Relaxed structures: Fe3Al

In Fe3Al, one Al atom in 8 was replaced by Zn or In. All runs used one cell of 32 atoms, in which the atoms and the lattice relaxed.

Zn substituting for Al in Fe3Al (Fm-3m), 1 in 8, spin-polarized, relaxed in PBEsol (VASP):
{"group": "Fm-3m", "cell": {"a": 11.325}, "sites": [["Al", "4b", 0, 0, 0.5], ["Al", "24d", 0, 0.25, 0.25], ["Fe", "8c", 0.25, 0.25, 0.25], ["Fe", "24e", 0, 0, 0.2509], ["Fe", "32f", 0.1246, 0.1246, 0.1246], ["Fe", "32f", 0.1253, 0.1253, 0.3747], ["Zn", "4a", 0, 0, 0]]}

In substituting for Al in Fe3Al (Fm-3m), 1 in 8, spin-polarized, relaxed in PBEsol (VASP):
{"group": "Fm-3m", "cell": {"a": 11.392}, "sites": [["Al", "4b", 0, 0, 0.5], ["Al", "24d", 0, 0.25, 0.25], ["Fe", "8c", 0.25, 0.25, 0.25], ["Fe", "24e", 0, 0, 0.2516], ["Fe", "32f", 0.1252, 0.1252, 0.3748], ["Fe", "32f", 0.1288, 0.1288, 0.1288], ["In", "4a", 0, 0, 0]]}
